Crystal record: ScAlInTe4 (Imma)

ScAlInTe4 was modelled from ScIn2S4 (Imma) by replacing S by Te, then replacing 50% of the In by Al in an ordered pattern.

Method
r2SCAN: meta-GGA DFT (VASP), gave the structure
PBEsol: plane-wave DFT (GPAW), relaxed for itself
PET-MAD-S 1.6: machine-learned potential, relaxed for itself

Computing times, on virtual CPUs of a shared Intel Xeon server
Method | k-points | One run
r2SCAN (VASP) | 5×5×5 | not given
r2SCAN (GPAW) | 5×5×5 | 59 min on 8 CPUs
PBEsol (GPAW) | 5×5×5 | 7.6 min on 8 CPUs
PET-MAD-S 1.6 | n/a | under 1 s on 1 CPU
One run is the wall time to compute the 14-atom cell from scratch, at fixed geometry with those k-points, plus any analysis of its bands, orbitals and charges, which differs between methods.

The density of states is a broadened average over interpolated bands, and can be 20% or more from the value at the Fermi level itself.

Structure
The crystal is orthorhombic (Imma). Its primitive cell in fractional coordinates:
a, b, c = 8.568, 8.568, 8.568 Å; α, β, γ = 120.07°, 121.33°, 88.8°
Te 0.7561 0.2505 0.5056
Te 0.2439 0.7495 0.4944
Te 0.2449 0.2505 0.9944
Te 0.7551 0.7495 0.0056
Te 0.7613 0.2646 0.0033
Te 0.2387 0.7354 0.9967
Te 0.7613 0.758 0.4967
Te 0.2387 0.242 0.5033
Sc 0 0.5 0
Sc 0 0 0.5
In 0.5 0 0.5
In 0 0 0
Al 0.368 0.618 0.75
Al 0.632 0.382 0.25

Stability
At 0 K, PET-MAD-S 1.6 finds no imaginary vibration at the zone centre. Its r2SCAN energy of mixing from ScIn2Te4 and ScAl2Te4 in the Imma structure is −5 meV/atom.

Properties
Method | Formation energy (eV/atom) | Volume per atom (Å³) | Bulk modulus (GPa) | Density of states within 0.4 eV of E_F (states/eV per atom)
r2SCAN | −0.738 | 31.42 | n/a | 0.35
PBEsol | −0.567 | 30.37 | n/a | 0.37
PET-MAD-S 1.6 | −0.773 | 31.38 | 47 | n/a

It has no band gap in r2SCAN, and the states at the Fermi level are mainly Sc d, Te p and In s.